Relaxed structures: BeO

Biaxial strain was applied to BeO in the (001) plane. Positive strain is tensile. The atoms and the rest of the lattice relaxed, so that the only stress is the imposed one.

BeO (I4/m), relaxed in r2SCAN (VASP):
{"group": "I4/m", "cell": {"a": 6.794, "c": 2.769}, "sites": [["Be", "8h", 0.1285, 0.2958, 0], ["O", "8h", 0.1035, 0.7178, 0]]}

BeO (I4/m), +1.5% biaxial strain in the (001) plane, relaxed in r2SCAN (VASP):
{"group": "I4/m", "cell": {"a": 6.896, "c": 2.748}, "sites": [["Be", "8h", 0.1276, 0.2955, 0], ["O", "8h", 0.1038, 0.7176, 0]]}

BeO (I4/m), +1.5% biaxial strain in the (001) plane, relaxed in PBEsol (VASP):
{"group": "I4/m", "cell": {"a": 6.908, "c": 2.748}, "sites": [["Be", "8h", 0.1279, 0.2955, 0], ["O", "8h", 0.1039, 0.7179, 0]]}

BeO (I4/m), +3% biaxial strain in the (001) plane, relaxed in r2SCAN (VASP):
{"group": "I4/m", "cell": {"a": 6.998, "c": 2.73}, "sites": [["Be", "8h", 0.1268, 0.2959, 0], ["O", "8h", 0.1041, 0.7171, 0]]}

BeO (I4/m), +3% biaxial strain in the (001) plane, relaxed in PBEsol (VASP):
{"group": "I4/m", "cell": {"a": 7.01, "c": 2.73}, "sites": [["Be", "8h", 0.1271, 0.2955, 0], ["O", "8h", 0.1042, 0.7175, 0]]}

BeO (I4/m), +4.5% biaxial strain in the (001) plane, relaxed in r2SCAN (VASP):
{"group": "I4/m", "cell": {"a": 7.1, "c": 2.715}, "sites": [["Be", "8h", 0.1262, 0.2969, 0], ["O", "8h", 0.1043, 0.7162, 0]]}

BeO (I4/m), +4.5% biaxial strain in the (001) plane, relaxed in PBEsol (VASP):
{"group": "I4/m", "cell": {"a": 7.112, "c": 2.715}, "sites": [["Be", "8h", 0.1264, 0.2961, 0], ["O", "8h", 0.1045, 0.7168, 0]]}

BeO (I4/m), +4.5% biaxial strain in the (001) plane, other dimensions held, relaxed in r2SCAN (VASP):
{"group": "I4/m", "cell": {"a": 7.1, "c": 2.769}, "sites": [["Be", "8h", 0.1265, 0.2972, 0], ["O", "8h", 0.105, 0.7152, 0]]}

BeO (I4/m), +4.5% biaxial strain in the (001) plane, other dimensions held, relaxed in PBEsol (VASP):
{"group": "I4/m", "cell": {"a": 7.112, "c": 2.77}, "sites": [["Be", "8h", 0.1268, 0.2967, 0], ["O", "8h", 0.1053, 0.7157, 0]]}
